V2SeTe3 (P-3m1)

This crystal was built from Mo2SeTe3 (P3m1) by replacing Mo by W, then rearranging the Se and Te atoms into a pattern of space group P-3m1, then replacing W by V.

Structure relaxed by PBE+D3(BJ) in our DFT code. Also run on that structure: LDA (VASP).

Computing times, on virtual CPUs of a shared Intel Xeon (Granite Rapids) server
Method | k-points | One run
PBE+D3(BJ) (our DFT code) | 10×10×1 | 2 min on 2 CPUs
LDA (VASP) | 10×10×1 | not given
One run is the wall time to compute the 12-atom cell from scratch, at fixed geometry with those k-points, plus any analysis of its bands, orbitals and charges, which differs between methods.

The density of states is a broadened average over interpolated bands, and can be 20% or more from the value at the Fermi level itself. The spins were started parallel, and another order may lie lower.

{"space_group": "P-3m1 (No. 164)", "abc_angstrom": [3.48, 3.48, 26.024], "angles": [90, 90, 120], "sites": [["Te", "2d", 0.3333, 0.6667, 0.4397], ["Te", "2d", 0.6667, 0.3333, 0.0619], ["V", "2d", 0.3333, 0.6667, 0.1315], ["V", "2d", 0.6667, 0.3333, 0.3721], ["Se", "2d", 0.6667, 0.3333, 0.188], ["Te", "2d", 0.3333, 0.6667, 0.3044]]}

Property | PBE+D3(BJ) | LDA
Formation energy (eV/atom) | −0.378 | n/a
Spin moment per atom (μB) | 0.28 | 0.24
Volume per atom (Å³) | 22.75 | n/a
Density of states within 0.4 eV of E_F (states/eV per atom) | 0.58 | 0.74

It has no band gap in PBE+D3(BJ), and the states at the Fermi level are mainly V d.